Hexagonal CaCdAl from first principles

CaCdAl was derived from CaCdSn (P-62m) by replacing Sn by Al.

Quantum ESPRESSO relaxed the cell in PBEsol, with GBRV 1.5 ultrasoft PBEsol pseudopotentials, cutoffs of 60 Ry for the orbitals and 480 Ry for the density, and Gaussian smearing of 0.1 eV. A copy was also relaxed with the machine-learned potential MACE-MPA-0.

Computing times, on virtual CPUs of a shared server
Method | k-points | One run
PBEsol (Quantum ESPRESSO) | 5×5×7 | 2 min on 4 CPUs
r2SCAN (VASP) | 5×5×7 | not given
MACE-MPA-0 | n/a | under 1 s on 1 CPU
One run is the wall time to compute the 9-atom cell from scratch, at fixed geometry with those k-points, plus any analysis of its bands, orbitals and charges, which differs between methods.

The density of states is a broadened average over interpolated bands, and can be 20% or more from the value at the Fermi level itself.

The crystal is hexagonal (P-62m). Its primitive cell in POSCAR format:
CaCdAl
1.0
7.3277 0 0
-3.6639 6.346 0
0 0 4.49
Ca Cd Al
3 3 3
Direct
0 0.5753 0.5
0.5753 0 0.5
0.4247 0.4247 0.5
0.2441 0 0
0.7559 0.7559 0
0 0.2441 0
0 0 0.5
0.6667 0.3333 0
0.3333 0.6667 0

Method | Formation energy (eV/atom) | Volume per atom (Å³) | Bulk modulus (GPa) | Density of states at E_F (states/eV per atom)
PBEsol | −0.244 | 23.20 | n/a | 0.58
MACE-MPA-0 | −0.248 | 24.21 | 40 | n/a

It has no band gap in PBEsol, and the states at the Fermi level are mainly Al p and Ca d.

At 0 K, MACE-MPA-0 finds no imaginary vibration in a supercell of 72 atoms.